Relaxed structures: MgNiCuZn

Hydrostatic pressure was applied to MgNiCuZn. The atoms and the lattice relaxed at each pressure.

MgNiCuZn (F-43m), relaxed in PBEsol (our DFT code):
{"group": "F-43m", "cell": {"a": 5.904}, "sites": [["Cu", "4d", 0.25, 0.25, 0.75], ["Mg", "4a", 0, 0, 0], ["Ni", "4c", 0.25, 0.25, 0.25], ["Zn", "4b", 0, 0, 0.5]]}

MgNiCuZn (F-43m), relaxed in LDA (VASP):
{"group": "F-43m", "cell": {"a": 5.834}, "sites": [["Cu", "4d", 0.25, 0.25, 0.75], ["Mg", "4a", 0, 0, 0], ["Ni", "4c", 0.25, 0.25, 0.25], ["Zn", "4b", 0, 0, 0.5]]}

MgNiCuZn (F-43m), relaxed in HSE06 (our DFT code):
{"group": "F-43m", "cell": {"a": 5.979}, "sites": [["Cu", "4d", 0.25, 0.25, 0.75], ["Mg", "4a", 0, 0, 0], ["Ni", "4c", 0.25, 0.25, 0.25], ["Zn", "4b", 0, 0, 0.5]]}

MgNiCuZn (F-43m), at 2.5 GPa, relaxed in r2SCAN (our DFT code):
{"group": "F-43m", "cell": {"a": 5.879}, "sites": [["Cu", "4d", 0.25, 0.25, 0.75], ["Mg", "4a", 0, 0, 0], ["Ni", "4c", 0.25, 0.25, 0.25], ["Zn", "4b", 0, 0, 0.5]]}

MgNiCuZn (F-43m), at 2.5 GPa, relaxed in PBEsol (our DFT code):
{"group": "F-43m", "cell": {"a": 5.863}, "sites": [["Cu", "4d", 0.25, 0.25, 0.75], ["Mg", "4a", 0, 0, 0], ["Ni", "4c", 0.25, 0.25, 0.25], ["Zn", "4b", 0, 0, 0.5]]}

MgNiCuZn (F-43m), at 2.5 GPa, relaxed in LDA (VASP):
{"group": "F-43m", "cell": {"a": 5.798}, "sites": [["Cu", "4d", 0.25, 0.25, 0.75], ["Mg", "4a", 0, 0, 0], ["Ni", "4c", 0.25, 0.25, 0.25], ["Zn", "4b", 0, 0, 0.5]]}

MgNiCuZn (F-43m), at 2.5 GPa, relaxed in HSE06 (our DFT code):
{"group": "F-43m", "cell": {"a": 5.933}, "sites": [["Cu", "4d", 0.25, 0.25, 0.75], ["Mg", "4a", 0, 0, 0], ["Ni", "4c", 0.25, 0.25, 0.25], ["Zn", "4b", 0, 0, 0.5]]}

MgNiCuZn (F-43m), at 5 GPa, relaxed in r2SCAN (our DFT code):
{"group": "F-43m", "cell": {"a": 5.842}, "sites": [["Cu", "4d", 0.25, 0.25, 0.75], ["Mg", "4a", 0, 0, 0], ["Ni", "4c", 0.25, 0.25, 0.25], ["Zn", "4b", 0, 0, 0.5]]}

MgNiCuZn (F-43m), at 5 GPa, relaxed in PBEsol (our DFT code):
{"group": "F-43m", "cell": {"a": 5.827}, "sites": [["Cu", "4d", 0.25, 0.25, 0.75], ["Mg", "4a", 0, 0, 0], ["Ni", "4c", 0.25, 0.25, 0.25], ["Zn", "4b", 0, 0, 0.5]]}

MgNiCuZn (F-43m), at 5 GPa, relaxed in LDA (VASP):
{"group": "F-43m", "cell": {"a": 5.765}, "sites": [["Cu", "4d", 0.25, 0.25, 0.75], ["Mg", "4a", 0, 0, 0], ["Ni", "4c", 0.25, 0.25, 0.25], ["Zn", "4b", 0, 0, 0.5]]}

MgNiCuZn (F-43m), at 5 GPa, relaxed in HSE06 (our DFT code):
{"group": "F-43m", "cell": {"a": 5.892}, "sites": [["Cu", "4d", 0.25, 0.25, 0.75], ["Mg", "4a", 0, 0, 0], ["Ni", "4c", 0.25, 0.25, 0.25], ["Zn", "4b", 0, 0, 0.5]]}

MgNiCuZn (F-43m), at 7.5 GPa, relaxed in r2SCAN (our DFT code):
{"group": "F-43m", "cell": {"a": 5.808}, "sites": [["Cu", "4d", 0.25, 0.25, 0.75], ["Mg", "4a", 0, 0, 0], ["Ni", "4c", 0.25, 0.25, 0.25], ["Zn", "4b", 0, 0, 0.5]]}

MgNiCuZn (F-43m), at 7.5 GPa, relaxed in PBEsol (our DFT code):
{"group": "F-43m", "cell": {"a": 5.793}, "sites": [["Cu", "4d", 0.25, 0.25, 0.75], ["Mg", "4a", 0, 0, 0], ["Ni", "4c", 0.25, 0.25, 0.25], ["Zn", "4b", 0, 0, 0.5]]}

MgNiCuZn (F-43m), at 7.5 GPa, relaxed in LDA (VASP):
{"group": "F-43m", "cell": {"a": 5.734}, "sites": [["Cu", "4d", 0.25, 0.25, 0.75], ["Mg", "4a", 0, 0, 0], ["Ni", "4c", 0.25, 0.25, 0.25], ["Zn", "4b", 0, 0, 0.5]]}

MgNiCuZn (F-43m), at 7.5 GPa, relaxed in HSE06 (our DFT code):
{"group": "F-43m", "cell": {"a": 5.854}, "sites": [["Cu", "4d", 0.25, 0.25, 0.75], ["Mg", "4a", 0, 0, 0], ["Ni", "4c", 0.25, 0.25, 0.25], ["Zn", "4b", 0, 0, 0.5]]}

MgNiCuZn (F-43m), at 10 GPa, relaxed in r2SCAN (our DFT code):
{"group": "F-43m", "cell": {"a": 5.777}, "sites": [["Cu", "4d", 0.25, 0.25, 0.75], ["Mg", "4a", 0, 0, 0], ["Ni", "4c", 0.25, 0.25, 0.25], ["Zn", "4b", 0, 0, 0.5]]}

MgNiCuZn (F-43m), at 10 GPa, relaxed in PBEsol (our DFT code):
{"group": "F-43m", "cell": {"a": 5.762}, "sites": [["Cu", "4d", 0.25, 0.25, 0.75], ["Mg", "4a", 0, 0, 0], ["Ni", "4c", 0.25, 0.25, 0.25], ["Zn", "4b", 0, 0, 0.5]]}

MgNiCuZn (F-43m), at 10 GPa, relaxed in LDA (VASP):
{"group": "F-43m", "cell": {"a": 5.706}, "sites": [["Cu", "4d", 0.25, 0.25, 0.75], ["Mg", "4a", 0, 0, 0], ["Ni", "4c", 0.25, 0.25, 0.25], ["Zn", "4b", 0, 0, 0.5]]}

MgNiCuZn (F-43m), at 10 GPa, relaxed in HSE06 (our DFT code):
{"group": "F-43m", "cell": {"a": 5.819}, "sites": [["Cu", "4d", 0.25, 0.25, 0.75], ["Mg", "4a", 0, 0, 0], ["Ni", "4c", 0.25, 0.25, 0.25], ["Zn", "4b", 0, 0, 0.5]]}
